Computed properties of CsKSnF6 (P312)

CsKSnF6 was built from CsTlSnF6 (P312) by replacing Tl by K.

We optimised the atoms and lattice with plane-wave HSE06 in VASP, keeping the symmetry. We then ran TASK (VASP) on the result. For comparison we relaxed it with r2SCAN (VASP) and the machine-learned potential SevenNet-l3i5.

Computing times, on virtual CPUs of a shared Intel Xeon server
Method | k-points | One run
HSE06 (VASP) | 3×3×3 | 5.3 min on 12 CPUs
r2SCAN (VASP) | 4×4×4 | 5.4 min on 1 CPU
TASK (VASP) | 4×4×4 | 27 min on 1 CPU
PBEsol0 (VASP) | 2×2×2 | 2 min on 2 CPUs
SevenNet-l3i5 | n/a | under 1 s on 1 CPU
One run is the wall time to compute the 9-atom cell from scratch, at fixed geometry with those k-points, plus any analysis of its bands, orbitals and charges, which differs between methods. Semilocal runs correct the energies, forces and stresses of HSE06 (VASP) for a coarse k-mesh, and a single run's time leaves them out.

TASK is a meta-GGA for band gaps, whose exchange depends strongly on the kinetic energy density, with LDA correlation. The HSE06 k-mesh is coarse, which can put its gap about 0.05 eV off.

Band gap (eV): HSE06 gives 7.78, r2SCAN gives 6.41, TASK gives 8.35
Formation energy (eV/atom): HSE06 gives −2.853, r2SCAN gives −2.967, SevenNet-l3i5 gives −2.796
Volume per atom (Å³): HSE06 gives 23.28, r2SCAN gives 22.58, SevenNet-l3i5 gives 24.00
Bulk modulus (GPa): SevenNet-l3i5 gives 16
Harmonic-mean electron mass (m_e): r2SCAN gives 0.703, TASK gives 1.189

In HSE06 the gap is direct; the valence edge is mainly F p; the conduction edge is mainly Sn s and F p. Local-orbital PBEsol+D3(BJ) in the program SIESTA disagrees on the volume per atom, giving 19.88 Å³.

At 0 K, SevenNet-l3i5 finds no imaginary vibration in a supercell of 72 atoms.

data_CsKSnF6
_symmetry_space_group_name_H-M 'P312'
_symmetry_Int_Tables_number 149
_cell_length_a 6.424
_cell_length_b 6.424
_cell_length_c 5.862
_cell_angle_alpha 90
_cell_angle_beta 90
_cell_angle_gamma 120
loop_
_atom_site_label
_atom_site_fract_x
_atom_site_fract_y
_atom_site_fract_z
F1 0.6603 0.0754 0.3095
Sn1 0.6667 0.3333 0.5
Cs1 0 0 0
K1 0.3333 0.6667 0.5

Cs has 6 F at 3.06 Å; K has 6 F at 2.65 Å; Sn has 6 F at 1.98 Å.